Relaxed structures: SnHgS2

Films of SnHgS2 were cut with (001), (010) or (110) faces. Each has the bulk's composition, and bare surfaces. Indices refer to the conventional cell of the ordered crystal (P-1). The in-plane lattice was held at the bulk's, and all atoms relaxed.

The (001) surface of SnHgS2 (P-1), 9.2 Å film, relaxed in r2SCAN:
8
Lattice="5.341 0.0076 0 -0.1293 3.8365 0 0 0 20.9652" pbc="T T F"
Hg 2.441 0.403 6.06
S 5.049 2.333 7.656
Sn 5.111 0.417 9.234
S 2.442 0.427 9.818
S 5.044 2.366 11.147
Sn 2.375 2.376 11.731
S 2.437 0.46 13.309
Hg 5.044 2.39 14.906

The (001) surface of SnHgS2 (P-1), 9.2 Å film, relaxed in PBEsol:
8
Lattice="5.3405 0.0005 0 -0.1343 3.7742 0 0 0 20.9652" pbc="T T F"
Hg 2.439 0.426 6.405
S 5.042 2.313 7.638
Sn 5.11 0.426 9.254
S 2.439 0.425 9.803
S 5.042 2.312 11.162
Sn 2.372 2.312 11.711
S 2.439 0.425 13.327
Hg 5.043 2.311 14.56

The (010) surface of SnHgS2 (P-1), 10.4 Å film, relaxed in r2SCAN:
16
Lattice="3.8387 0.0233 0 -1.078 9.7225 0 0 0 21.257" pbc="T T F"
Hg -0.052 0.556 5.615
S 2.067 6.862 6.551
Sn 0.113 5.022 7.09
S 2.053 3.23 7.437
Sn 2.15 7.738 8.899
S 0.245 9.335 8.868
Hg 3.029 2.414 9.524
S 0.139 5.919 9.488
Hg 0.252 1.496 11.733
S 2.064 7.713 11.769
S 1.958 4.297 12.389
Sn 0.053 5.895 12.358
S 1.229 0.68 13.82
Sn 2.09 8.611 14.168
S 0.136 6.77 14.706
Hg 3.334 3.354 15.642

The (010) surface of SnHgS2 (P-1), 10.4 Å film, relaxed in PBEsol:
16
Lattice="3.7766 -0.0003 0 -1.1186 9.4659 0 0 0 21.257" pbc="T T F"
Hg 3.478 0.338 5.957
S 1.975 6.609 6.524
Sn 0.069 4.8 7.11
S 1.963 2.946 7.383
S 0.175 9.096 8.8
Sn 2.04 7.458 8.912
Hg 2.937 2.223 9.498
S 0.109 5.658 9.516
S 1.978 7.593 11.741
Hg 0.268 1.562 11.759
Sn 0.046 5.793 12.345
S 1.912 4.154 12.457
S 1.242 0.838 13.874
Sn 2.017 8.451 14.147
S 0.111 6.642 14.733
Hg -0.273 3.447 15.3

The (110) surface of SnHgS2 (P-1), 9.2 Å film, relaxed in r2SCAN:
24
Lattice="9.7818 -0.02 0 -0.8674 6.4175 0 0 0 21.7133" pbc="T T F"
S 5.282 1.516 6.436
Sn 3.55 5.813 7.358
S 7.373 4.97 7.482
Hg 8.869 0.903 7.639
Hg -0.23 3.444 7.835
Sn 5.211 3.381 7.997
S 1.125 5.507 8.447
S 3.004 2.504 9.223
S 4.324 6.015 9.808
S 6.499 2.778 10.14
Hg 7.28 5.189 10.435
Sn 2.285 4.566 10.526
Sn 4.412 1.664 11.188
Hg 9.199 1.021 11.278
S 0.197 3.453 11.574
S 2.372 0.216 11.906
S 3.692 3.727 12.49
S 5.572 0.724 13.266
Sn 1.485 2.849 13.716
Hg 6.927 2.787 13.878
Hg 7.609 5.308 14.074
S 9.105 1.241 14.231
Sn 3.147 0.418 14.356
S 1.414 4.715 15.278

The (110) surface of SnHgS2 (P-1), 9.2 Å film, relaxed in PBEsol:
24
Lattice="9.5318 -0.0018 0 -0.8334 6.3763 0 0 0 21.7133" pbc="T T F"
S 5.183 1.518 6.436
Sn 3.497 5.781 7.364
S 7.185 4.97 7.535
Hg 8.693 0.918 7.745
Hg -0.216 3.453 7.881
Sn 5.078 3.338 8.047
S 1.089 5.54 8.435
S 2.88 2.465 9.223
S 4.287 5.971 9.809
S 6.398 2.739 10.166
Hg 7.116 5.161 10.418
Sn 2.232 4.56 10.516
Sn 4.304 1.645 11.198
Hg 8.953 1.042 11.296
S 0.139 3.466 11.548
S 2.25 0.234 11.905
S 3.656 3.74 12.49
S 5.448 0.665 13.278
Sn 1.459 2.867 13.667
Hg 6.753 2.751 13.832
Hg 7.376 5.284 13.968
S 8.883 1.232 14.178
Sn 3.04 0.424 14.35
S 1.354 4.687 15.277
